Relaxed structures: K2PtC2

A uniaxial stress strained K2PtC2 along [11-20]. Positive strain is tensile. Indices refer to the conventional cell of the ordered crystal (P-3m1). The atoms and the rest of the lattice relaxed, so that the only stress is the imposed one.

K2PtC2 (P-3m1), +1% uniaxial strain along [11-20], relaxed in r2SCAN:
{"group": "C2/m", "cell": {"a": 8.847, "b": 5.185, "c": 5.197, "beta": 90.47}, "sites": [["C", "4i", 0.0004, 0, 0.8781], ["K", "4i", 0.166, 0.5, 0.7783], ["Pt", "2c", 0, 0, 0.5]]}

K2PtC2 (P-3m1), +1% uniaxial strain along [11-20], relaxed in PBE:
{"group": "C2/m", "cell": {"a": 8.987, "b": 5.266, "c": 5.22, "beta": 90.51}, "sites": [["C", "4i", 0.0003, 0, 0.8778], ["K", "4i", 0.1663, 0.5, 0.774], ["Pt", "2c", 0, 0, 0.5]]}

K2PtC2 (P-3m1), +2% uniaxial strain along [11-20], relaxed in r2SCAN:
{"group": "C2/m", "cell": {"a": 8.802, "b": 5.237, "c": 5.196, "beta": 90.93}, "sites": [["C", "4i", 0.0007, 0, 0.8781], ["K", "4i", 0.1654, 0.5, 0.778], ["Pt", "2c", 0, 0, 0.5]]}

K2PtC2 (P-3m1), +2% uniaxial strain along [11-20], relaxed in PBE:
{"group": "C2/m", "cell": {"a": 8.945, "b": 5.318, "c": 5.22, "beta": 91.01}, "sites": [["C", "4i", 0.0007, 0, 0.8778], ["K", "4i", 0.166, 0.5, 0.7737], ["Pt", "2c", 0, 0, 0.5]]}

K2PtC2 (P-3m1), +3% uniaxial strain along [11-20], relaxed in r2SCAN:
{"group": "C2/m", "cell": {"a": 8.76, "b": 5.288, "c": 5.195, "beta": 91.38}, "sites": [["C", "4i", 0.0011, 0, 0.8781], ["K", "4i", 0.1648, 0.5, 0.7777], ["Pt", "2c", 0, 0, 0.5]]}

K2PtC2 (P-3m1), +3% uniaxial strain along [11-20], relaxed in PBE:
{"group": "C2/m", "cell": {"a": 8.906, "b": 5.37, "c": 5.219, "beta": 91.49}, "sites": [["C", "4i", 0.001, 0, 0.8777], ["K", "4i", 0.1657, 0.5, 0.7734], ["Pt", "2c", 0, 0, 0.5]]}

K2PtC2 (P-3m1), +3% uniaxial strain along [11-20], other dimensions held, relaxed in r2SCAN:
{"group": "C2/m", "cell": {"a": 8.892, "b": 5.288, "c": 5.197, "beta": 90.0}, "sites": [["C", "4i", 0.0005, 0, 0.122], ["K", "4i", 0.1653, 0.5, 0.2236], ["Pt", "2c", 0, 0, 0.5]]}

K2PtC2 (P-3m1), +3% uniaxial strain along [11-20], other dimensions held, relaxed in PBE:
{"group": "C2/m", "cell": {"a": 9.03, "b": 5.37, "c": 5.221, "beta": 90.0}, "sites": [["C", "4i", 0.0005, 0, 0.1223], ["K", "4i", 0.1658, 0.5, 0.228], ["Pt", "2c", 0, 0, 0.5]]}
